Relaxed structures: CdPbSSe

One point defect at a time was put into CdPbSSe: S vacancy; S-on-Pb antisite. The perfect cell has 28 atoms. Its lattice was held, and the atoms relaxed.

A neutral S vacancy in CdPbSSe (R3m), 28-atom cell, relaxed in PBEsol (VASP):
{"group": "R3", "cell": {"a": 10.784, "c": 19.921}, "sites": [["Cd", "3a", 0, 0, 0.6733], ["Cd", "9b", 0.0419, 0.8047, 0.3392], ["Cd", "9b", 0.128, 0.412, 0.679], ["Pb", "3a", 0, 0, 0.1794], ["Pb", "9b", 0.0476, 0.8341, 0.8555], ["Pb", "9b", 0.1489, 0.4277, 0.179], ["S", "9b", 0.0557, 0.8167, 0.6044], ["S", "9b", 0.1392, 0.4355, 0.9359], ["Se", "3a", 0, 0, 0.4184], ["Se", "9b", 0.05, 0.8165, 0.079], ["Se", "9b", 0.153, 0.4292, 0.425]]}

A neutral S-on-Pb antisite in CdPbSSe (R3m), 28-atom cell, relaxed in PBEsol (VASP):
28
Lattice="-6.1137 -1.1766 -6.6403 4.0758 -4.7063 -6.6403 -2.0379 -5.8829 6.6403" pbc="T T T"
Se -2.021 -5.896 -13.158
Pb -2.137 -5.871 -8.395
Se -0.019 -4.286 -6.693
Se -4.092 -4.666 -6.574
Se -1.955 -8.398 -6.513
Cd -6.158 -3.504 -4.897
Cd 2.017 -3.486 -4.936
Cd -4.04 -7.062 -4.766
Cd -2.098 -3.587 -4.812
Cd -2.179 -10.479 -4.714
Cd -0.045 -7.274 -4.712
S -2.003 -5.932 -3.67
S -4.076 -2.315 -3.629
S -4.257 -9.563 -3.488
S 0.024 -9.577 -3.543
S 1.927 -5.834 -3.515
S -0.08 -2.344 -3.503
S -6.128 -5.739 -3.426
Pb -4.06 -4.663 -1.765
Pb -6.139 -8.24 -1.742
Pb 1.964 -8.23 -1.671
Pb -0.045 -4.756 -1.657
Pb -2 -1.194 -1.738
S -2.239 -8.31 -1.276
Se -3.762 -7.174 -0.086
Se -2.102 -3.448 0.234
Se 0.181 -6.881 0.35
Cd -1.974 -5.858 1.781
